Relaxed structures: ZrRh

In ZrRh, a fraction x of the Rh atoms was replaced by Ru. Every composition used one cell of 8 atoms with 4 of these sites, and the atoms and the lattice relaxed.

ZrRh (Cmcm), relaxed in r2SCAN (our DFT code):
{"group": "Cmcm", "cell": {"a": 3.371, "b": 19.716, "c": 4.349}, "sites": [["Rh", "4c", 0, 0.3317, 0.25], ["Rh", "4c", 0, 0.4434, 0.75], ["Zr", "4c", 0, 0.0617, 0.75], ["Zr", "4c", 0, 0.1952, 0.25]]}

ZrRh (Cmcm), relaxed in PBEsol (our DFT code):
{"group": "Cmcm", "cell": {"a": 3.349, "b": 19.492, "c": 4.325}, "sites": [["Rh", "4c", 0, 0.3316, 0.25], ["Rh", "4c", 0, 0.443, 0.75], ["Zr", "4c", 0, 0.0615, 0.75], ["Zr", "4c", 0, 0.1949, 0.25]]}

ZrRh (Cmcm), relaxed in optPBE-vdW (VASP):
{"group": "Cmcm", "cell": {"a": 3.402, "b": 19.779, "c": 4.377}, "sites": [["Rh", "4c", 0, 0.3312, 0.25], ["Rh", "4c", 0, 0.4433, 0.75], ["Zr", "4c", 0, 0.0617, 0.75], ["Zr", "4c", 0, 0.1951, 0.25]]}

ZrRh (Cmcm), relaxed in r2SCAN+rVV10 (our DFT code):
{"group": "Cmcm", "cell": {"a": 3.359, "b": 19.653, "c": 4.339}, "sites": [["Rh", "4c", 0, 0.3317, 0.25], ["Rh", "4c", 0, 0.4432, 0.75], ["Zr", "4c", 0, 0.0616, 0.75], ["Zr", "4c", 0, 0.1951, 0.25]]}

ZrRh (Cmcm), relaxed in HSE06 (our DFT code):
{"group": "Cmcm", "cell": {"a": 3.356, "b": 19.732, "c": 4.321}, "sites": [["Rh", "4c", 0, 0.3323, 0.25], ["Rh", "4c", 0, 0.4438, 0.75], ["Zr", "4c", 0, 0.0618, 0.75], ["Zr", "4c", 0, 0.1957, 0.25]]}

ZrRh (Cmcm), relaxed in BLYP (SIESTA):
{"group": "Cmcm", "cell": {"a": 3.455, "b": 20.07, "c": 4.415}, "sites": [["Rh", "4c", 0, 0.3307, 0.25], ["Rh", "4c", 0, 0.4438, 0.75], ["Zr", "4c", 0, 0.062, 0.75], ["Zr", "4c", 0, 0.1955, 0.25]]}

Zr4RuRh3 (Amm2), relaxed in PBEsol (our DFT code):
{"group": "Amm2", "cell": {"a": 4.396, "b": 3.272, "c": 19.448}, "sites": [["Rh", "2a", 0, 0, 0.331], ["Rh", "2b", 0.5, 0, 0.4408], ["Rh", "2b", 0.5, 0, 0.6701], ["Ru", "2a", 0, 0, 0.5582], ["Zr", "2a", 0, 0, 0.1925], ["Zr", "2a", 0, 0, 0.9403], ["Zr", "2b", 0.5, 0, 0.0607], ["Zr", "2b", 0.5, 0, 0.8064]]}

Zr4RuRh3 (Amm2), relaxed in r2SCAN+rVV10 (our DFT code):
{"group": "Amm2", "cell": {"a": 4.416, "b": 3.286, "c": 19.567}, "sites": [["Rh", "2a", 0, 0, 0.3312], ["Rh", "2b", 0.5, 0, 0.4411], ["Rh", "2b", 0.5, 0, 0.67], ["Ru", "2a", 0, 0, 0.5581], ["Zr", "2a", 0, 0, 0.1924], ["Zr", "2a", 0, 0, 0.9401], ["Zr", "2b", 0.5, 0, 0.0608], ["Zr", "2b", 0.5, 0, 0.8063]]}

Zr4RuRh3 (Amm2), relaxed in HSE06 (our DFT code):
{"group": "Amm2", "cell": {"a": 4.399, "b": 3.287, "c": 19.598}, "sites": [["Rh", "2a", 0, 0, 0.3319], ["Rh", "2b", 0.5, 0, 0.4418], ["Rh", "2b", 0.5, 0, 0.6694], ["Ru", "2a", 0, 0, 0.5579], ["Zr", "2a", 0, 0, 0.1925], ["Zr", "2a", 0, 0, 0.9399], ["Zr", "2b", 0.5, 0, 0.061], ["Zr", "2b", 0.5, 0, 0.8057]]}

Zr2RuRh (Amm2), relaxed in PBEsol (our DFT code):
{"group": "Amm2", "cell": {"a": 4.412, "b": 3.254, "c": 19.383}, "sites": [["Rh", "2b", 0.5, 0, 0.4415], ["Rh", "2b", 0.5, 0, 0.6692], ["Ru", "2a", 0, 0, 0.3295], ["Ru", "2a", 0, 0, 0.5584], ["Zr", "2a", 0, 0, 0.194], ["Zr", "2a", 0, 0, 0.9395], ["Zr", "2b", 0.5, 0, 0.0609], ["Zr", "2b", 0.5, 0, 0.807]]}

Zr2RuRh (Amm2), relaxed in optPBE-vdW (VASP):
{"group": "Amm2", "cell": {"a": 4.465, "b": 3.307, "c": 19.673}, "sites": [["Rh", "2b", 0.5, 0, 0.4418], ["Rh", "2b", 0.5, 0, 0.6694], ["Ru", "2a", 0, 0, 0.3292], ["Ru", "2a", 0, 0, 0.5581], ["Zr", "2a", 0, 0, 0.1942], ["Zr", "2a", 0, 0, 0.9393], ["Zr", "2b", 0.5, 0, 0.0611], ["Zr", "2b", 0.5, 0, 0.8069]]}

Zr2RuRh (Amm2), relaxed in r2SCAN+rVV10 (our DFT code):
{"group": "Amm2", "cell": {"a": 4.431, "b": 3.273, "c": 19.478}, "sites": [["Rh", "2b", 0.5, 0, 0.4418], ["Rh", "2b", 0.5, 0, 0.6691], ["Ru", "2a", 0, 0, 0.3295], ["Ru", "2a", 0, 0, 0.5583], ["Zr", "2a", 0, 0, 0.194], ["Zr", "2a", 0, 0, 0.9394], ["Zr", "2b", 0.5, 0, 0.061], ["Zr", "2b", 0.5, 0, 0.8068]]}

Zr2RuRh (Amm2), relaxed in HSE06 (our DFT code):
{"group": "Amm2", "cell": {"a": 4.441, "b": 3.257, "c": 19.478}, "sites": [["Rh", "2a", 0, 0, 0.3315], ["Rh", "2a", 0, 0, 0.5576], ["Ru", "2b", 0.5, 0, 0.4418], ["Ru", "2b", 0.5, 0, 0.6701], ["Zr", "2a", 0, 0, 0.1936], ["Zr", "2a", 0, 0, 0.9389], ["Zr", "2b", 0.5, 0, 0.0608], ["Zr", "2b", 0.5, 0, 0.8057]]}

Zr2RuRh (Amm2), relaxed in BLYP (SIESTA):
{"group": "Amm2", "cell": {"a": 4.496, "b": 3.361, "c": 19.984}, "sites": [["Rh", "2b", 0.5, 0, 0.4422], ["Rh", "2b", 0.5, 0, 0.6695], ["Ru", "2a", 0, 0, 0.3289], ["Ru", "2a", 0, 0, 0.5574], ["Zr", "2a", 0, 0, 0.195], ["Zr", "2a", 0, 0, 0.9391], ["Zr", "2b", 0.5, 0, 0.0614], ["Zr", "2b", 0.5, 0, 0.8065]]}

Zr4Ru3Rh (Amm2), relaxed in PBEsol (our DFT code):
{"group": "Amm2", "cell": {"a": 4.445, "b": 3.23, "c": 19.294}, "sites": [["Rh", "2a", 0, 0, 0.5591], ["Ru", "2a", 0, 0, 0.3294], ["Ru", "2b", 0.5, 0, 0.4415], ["Ru", "2b", 0.5, 0, 0.6697], ["Zr", "2a", 0, 0, 0.1939], ["Zr", "2a", 0, 0, 0.9383], ["Zr", "2b", 0.5, 0, 0.0605], ["Zr", "2b", 0.5, 0, 0.8075]]}

Zr4Ru3Rh (Amm2), relaxed in r2SCAN+rVV10 (our DFT code):
{"group": "Amm2", "cell": {"a": 4.472, "b": 3.245, "c": 19.369}, "sites": [["Rh", "2b", 0.5, 0, 0.4411], ["Ru", "2a", 0, 0, 0.3302], ["Ru", "2a", 0, 0, 0.5585], ["Ru", "2b", 0.5, 0, 0.6706], ["Zr", "2a", 0, 0, 0.1925], ["Zr", "2a", 0, 0, 0.9394], ["Zr", "2b", 0.5, 0, 0.0618], ["Zr", "2b", 0.5, 0, 0.8059]]}

Zr4Ru3Rh (Amm2), relaxed in HSE06 (our DFT code):
{"group": "Amm2", "cell": {"a": 4.476, "b": 3.247, "c": 19.289}, "sites": [["Rh", "2b", 0.5, 0, 0.4418], ["Ru", "2a", 0, 0, 0.3306], ["Ru", "2a", 0, 0, 0.5588], ["Ru", "2b", 0.5, 0, 0.67], ["Zr", "2a", 0, 0, 0.193], ["Zr", "2a", 0, 0, 0.9393], ["Zr", "2b", 0.5, 0, 0.0619], ["Zr", "2b", 0.5, 0, 0.8047]]}

ZrRu (Cmcm), unstable to distortion according to a learned potential, relaxed in r2SCAN (our DFT code):
{"group": "Cmcm", "cell": {"a": 3.239, "b": 19.234, "c": 4.525}, "sites": [["Ru", "4c", 0, 0.3281, 0.25], ["Ru", "4c", 0, 0.4396, 0.75], ["Zr", "4c", 0, 0.0604, 0.75], ["Zr", "4c", 0, 0.1912, 0.25]]}

ZrRu (Cmcm), unstable to distortion according to a learned potential, relaxed in PBEsol (our DFT code):
{"group": "Cmcm", "cell": {"a": 3.21, "b": 19.129, "c": 4.481}, "sites": [["Ru", "4c", 0, 0.3282, 0.25], ["Ru", "4c", 0, 0.4396, 0.75], ["Zr", "4c", 0, 0.0603, 0.75], ["Zr", "4c", 0, 0.1911, 0.25]]}

ZrRu (Cmcm), unstable to distortion according to a learned potential, relaxed in optPBE-vdW (VASP):
{"group": "Cmcm", "cell": {"a": 3.258, "b": 19.424, "c": 4.538}, "sites": [["Ru", "4c", 0, 0.3281, 0.25], ["Ru", "4c", 0, 0.4398, 0.75], ["Zr", "4c", 0, 0.0604, 0.75], ["Zr", "4c", 0, 0.1911, 0.25]]}

ZrRu (Cmcm), unstable to distortion according to a learned potential, relaxed in r2SCAN+rVV10 (our DFT code):
{"group": "Cmcm", "cell": {"a": 3.227, "b": 19.172, "c": 4.514}, "sites": [["Ru", "4c", 0, 0.328, 0.25], ["Ru", "4c", 0, 0.4395, 0.75], ["Zr", "4c", 0, 0.0604, 0.75], ["Zr", "4c", 0, 0.1911, 0.25]]}

ZrRu (Cmcm), unstable to distortion according to a learned potential, relaxed in HSE06 (our DFT code):
{"group": "Cmcm", "cell": {"a": 3.227, "b": 19.066, "c": 4.525}, "sites": [["Ru", "4c", 0, 0.3282, 0.25], ["Ru", "4c", 0, 0.4394, 0.75], ["Zr", "4c", 0, 0.0605, 0.75], ["Zr", "4c", 0, 0.1916, 0.25]]}

ZrRu (Cmcm), unstable to distortion according to a learned potential, relaxed in BLYP (SIESTA):
{"group": "Cmcm", "cell": {"a": 3.307, "b": 19.729, "c": 4.575}, "sites": [["Ru", "4c", 0, 0.3281, 0.25], ["Ru", "4c", 0, 0.4403, 0.75], ["Zr", "4c", 0, 0.0605, 0.75], ["Zr", "4c", 0, 0.1915, 0.25]]}
